Computed properties of TaBiV2O10 (Pm)

TaBiV2O10 was built from TaNbV2O10 (Pm; itself made from Ta2O5 by substitution) by replacing Nb by Bi.

We optimised the atoms and lattice with plane-wave PBE in VASP, keeping the symmetry. We then ran the hybrid HSE06 (VASP) on the result. For comparison we relaxed it with the machine-learned potential CHGNet 0.3.0.

Computing times, on virtual CPUs of a shared server
Method | k-points | One run
PBE (VASP) | 6×7×2 | 3.8 min on 2 CPUs
HSE06 (VASP) | 4×4×1 | 3.9 min on 12 CPUs
CHGNet 0.3.0 | n/a | under 1 s on 1 CPU
One run is the wall time to compute the 14-atom cell from scratch, at fixed geometry with those k-points, plus any analysis of its bands, orbitals and charges, which differs between methods.

A machine-learned potential finds that this structure, once disturbed, distorts and gains at least 26 meV per atom. Spin-orbit coupling is left out of the properties listed below, though the crystal holds Bi.

The crystal is monoclinic, Pm (No. 6), with a = 3.999 Å, b = 3.835 Å, c = 12.816 Å, β = 90.2°. Its sites are O 1b (0.988, 1/2, 0.1844), 1a (0.006, 0, 0.3123), 1a (0.013, 0, 0.6700), 1b (0.981, 1/2, 0.7920), 1a (0.479, 0, 0.8927), 1b (0.493, 1/2, 0.6390), 1b (0.515, 1/2, 0.3544), 1b (0.007, 1/2, 0.5012), 1a (0.989, 0, 0.0189), 1a (0.503, 0, 0.1564); V 1a (0.905, 0, 0.1499), 1b (0.090, 1/2, 0.6333); Bi 1a (0.976, 0, 0.8503); Ta 1b (0.056, 1/2, 0.3454). Ta has 6 O at 1.84 to 2.17 Å; V has 5 O at 1.61 to 2.12 Å; Bi has 6 O at 2.06 to 2.32 Å.

Property | Method and value
Band gap (eV) | PBE gives 0.10, HSE06 gives 0.99
Formation energy (eV/atom) | PBE gives −1.965
Volume per atom (Å³) | PBE gives 14.04, CHGNet 0.3.0 gives 14.35

At 0 K, CHGNet 0.3.0 finds it unstable, with imaginary vibration at the zone centre (down to 208i cm⁻¹).